Crystal record: Cr5Cu4Ge4 (I4/m)

The starting structure is that of Nb5Cu4Si4 (I4/m), with Nb replaced by Cr, and Si replaced by Ge.

Method
VASP relaxed the atoms and the lattice in PBE, with PBE PAW potentials (Cr_pv, Cu, Ge_d), a 520 eV cutoff, Gaussian smearing of 0.1 eV and 7×7×7 k-points along the computed cell's own vectors. The spins are collinear and spin–orbit coupling is left out, so no moment has an orbital part. An atom's moment is the part within a sphere round it, so the atoms' moments needn't add up to the cell's. In a test, such moments on V to Ni lay typically 0.2 to 0.4 μB from measured ordered moments. In a test, a search of spin orders like the one below ended with antiparallel spins for three in four known antiferromagnets, and with parallel ones for seven in eight ferromagnets.

Computing times, on virtual CPUs of a shared server
Method | k-points | Work | Runs | Total CPU time
PBE (VASP) | 7×7×7 | 1 cell of 13 atoms, relaxed | 8 | 43 h
A total includes any relaxation, mostly from another method's geometry, and further runs for band edges, spin states, other properties or references, whose cells and meshes can differ.

The PBE formation energy is against the pure elements, each relaxed by the same method, and has no fitted corrections. In a test on known compounds, such values lay typically 0.05 eV per atom from measured enthalpies, and over 0.18 in one case of ten.

Structure
The crystal is tetragonal (I4/m). Its 13-atom cell in JSON:
{"lattice_angstrom": [[0.0, 0.0, -3.7838], [4.8658, -4.8658, -1.8919], [-4.8658, -4.8658, 1.8919]], "species": ["Cr", "Cr", "Cr", "Cr", "Cr", "Cu", "Cu", "Cu", "Cu", "Ge", "Ge", "Ge", "Ge"], "fractional": [[0.5, 0.0, 0.0], [0.1025, 0.708, 0.9129], [0.1896, 0.9129, 0.292], [0.8104, 0.0871, 0.708], [0.8975, 0.292, 0.0871], [0.3984, 0.5134, 0.3101], [0.6016, 0.4866, 0.6899], [0.9117, 0.6899, 0.5134], [0.0883, 0.3101, 0.4866], [0.2581, 0.3271, 0.8433], [0.4148, 0.8433, 0.6729], [0.5852, 0.1567, 0.3271], [0.7419, 0.6729, 0.1567]]}

Spin moments in μB, in the same order of atoms:
PBE: −2.33 2.54 2.54 2.54 2.54 −0.01 −0.01 −0.01 −0.01 −0.11 −0.11 −0.11 −0.11

Results
Property | Method and value
Net spin moment of the 13-atom cell | PBE gives 7.60 μB
Formation energy | PBE gives 0.082 eV/atom
Volume | PBE gives 13.78 Å³ per atom

In PBE the state given has antiparallel spins that don't cancel, and no gap or one of under 0.1 eV. Its spins started with sizes of 3 μB on Cr. The crystal was first relaxed from a start with parallel spins, and two other patterns of signs were then tried at that geometry. The first state is the one given. The nearest other had antiparallel spins that cancel, and lay 6 meV per atom of Cr above it. So small a difference leaves the true order open. The relaxation kept the symmetry of the atoms and their starting spins. Any distortions of under 0.02 Å were then averaged out.

As the formation energy is positive, the crystal is unstable against its elements in this method.